Crystal record: ErDyMnB2 (Pnma)

The starting structure is that of Dy2ReC2 (Pnma), with the Dy on one of its sites replaced by Er, Re replaced by Mn, and C replaced by B.

VASP relaxed the atoms and the lattice in PBE, with PBE PAW potentials (B, Mn_pv, Dy_3, Er_3), a 520 eV cutoff, Gaussian smearing of 0.1 eV and 4×5×3 k-points along the computed cell's own vectors. The spins are collinear and spin–orbit coupling is left out, so no moment has an orbital part. An atom's moment is the part within a sphere round it, so the atoms' moments needn't add up to the cell's. In a test, such moments on V to Ni lay typically 0.2 to 0.4 μB from measured ordered moments. In a test, a search of spin orders like the one below ended with antiparallel spins for three in four known antiferromagnets, and with parallel ones for seven in eight ferromagnets.

Computing times, on virtual CPUs of a shared Intel Xeon server
Method | k-points | Work | Runs | Total CPU time
PBE (VASP) | 4×5×3 | 1 cell of 20 atoms, relaxed | 5 | 5 h
A total includes any relaxation, mostly from another method's geometry, and further runs for band edges, spin states, other properties or references, whose cells and meshes can differ.

The 4f electrons of Dy are frozen in the core, as in Dy³⁺, so no computed moment includes theirs. By Hund's rules the free ion has 10 μB, from spin and orbit together, and a crystal's field can lower that. The 4f electrons of Er are frozen in the core, as in Er³⁺, so no computed moment includes theirs. By Hund's rules the free ion has 9 μB, from spin and orbit together, and a crystal's field can lower that. The PBE formation energy is against the pure elements, each relaxed by the same method, and has no fitted corrections. In a test on known compounds, such values lay typically 0.05 eV per atom from measured enthalpies, and over 0.18 in one case of ten. It doesn't show whether the crystal is stable against other compounds.

The crystal is orthorhombic, Pnma (No. 62), with a = 6.591 Å, b = 5.157 Å, c = 10.079 Å. These and the sites are of the conventional cell, and the computed one has 20 atoms.

Element | Site | Position | Spin moment in PBE, without the 4f electrons of Dy and Er (μB)
B | 4c | 0.0401, 1/4, 0.2589 | −0.08
B | 4c | 0.1968, 1/4, 0.9668 | −0.05
Mn | 4c | 0.2731, 1/4, 0.1453 | 0.91
Dy | 4c | 0.0189, 3/4, 0.2791 | −0.04
Er | 4c | 0.3100, 1/4, 0.4497 | −0.07

Property | Method and value
Net spin moment of the 20-atom cell, without the 4f electrons of Dy and Er | PBE gives 2.82 μB
Formation energy | PBE gives −0.094 eV/atom
Volume | PBE gives 17.13 Å³ per atom

In PBE the state given has parallel spins, and no gap or one of under 0.1 eV. Its spins started with sizes of 4 μB on Mn. The crystal was first relaxed from a start with parallel spins, and two other patterns of signs were then tried at that geometry. The first state is the one given. The nearest other had antiparallel spins that cancel, and lay 2 meV per atom of Mn above it. So small a difference leaves the true order open. The relaxation kept the symmetry of the atoms and their starting spins. Any distortions of under 0.02 Å were then averaged out.